Crystal record: Ca2PdIn (P4/mmm)

This crystal was built from Ca2AgIn (P4/mmm) by replacing Ag by Pd.

Method
The geometry is from r2SCAN (our DFT code, 500 eV cutoff) under symmetry constraints. Values from PBEsol (our DFT code) follow a separate relaxation.

Computing times, on virtual CPUs of a shared AMD EPYC server
Method | k-points | One run
r2SCAN (our DFT code) | 10×10×4 | 17 s on 1 CPU
PBEsol (our DFT code) | 10×10×4 | 18 s on 1 CPU
LAK (VASP) | 10×10×4 | not given
r2SCAN-L (VASP) | 10×10×4 | not given
HSE06 (our DFT code) | 8×8×3 | 38 s on 2 CPUs
HSEsol (our DFT code) | 8×8×3 | 36 s on 2 CPUs
One run is the wall time to compute the 4-atom cell from scratch, at fixed geometry with those k-points, plus any analysis of its bands, orbitals and charges, which differs between methods.

The plasma energy is the unscreened one, from the bands' slopes on the Fermi surface, which was sampled on a fine grid of its own, and not on the k-mesh. It is not the plasmon's energy, which is shifted by transitions between bands. Among metals that have been measured, Drude fits to optical data mostly come within 10% of such values for simple and noble metals. They are up to about 40% lower for transition metals and their compounds, and lower still for strongly correlated ones. The mean over directions is a root mean square. The product ρλ of resistivity and mean free path follows from the Fermi surface alone, which was sampled on a fine grid of its own, and not on the k-mesh. It assumes one mean free path λ for all electrons, and gives neither ρ nor λ by itself. The smaller it is, the less resistivity a thin film's or wire's surfaces add. As a guide to real films it is rough: among metals that have been measured, fits to resistivity against thickness match it for some, and are larger for most, at times tenfold. The mean over directions is a harmonic one.

Structure
The crystal is tetragonal (P4/mmm). Its primitive cell in extended XYZ format, in Å:
4
Lattice="3.6002 0 0 0 3.6002 0 0 0 7.6473" pbc="T T T"
Ca 0 0 1.706
Ca 0 0 5.941
Pd 1.8 1.8 0
In 1.8 1.8 3.824

Properties
Property | Method and value
Formation energy (eV/atom) | r2SCAN gives −0.603, PBEsol gives −0.548
Volume per atom (Å³) | r2SCAN gives 24.78, PBEsol gives 23.98
Drude plasma energy (mean over directions), in eV | r2SCAN gives 5.80, PBEsol gives 5.80
Resistivity times mean free path, ρλ (mean over directions), in 10⁻¹⁶ Ω m² | r2SCAN gives 13.0, PBEsol gives 12.1

It has no band gap in r2SCAN. It has none in HSE06 or HSEsol either.

Stability
At 0 K, PBEsol finds an imaginary vibration in a supercell of 128 atoms, which may only come from too few k-points.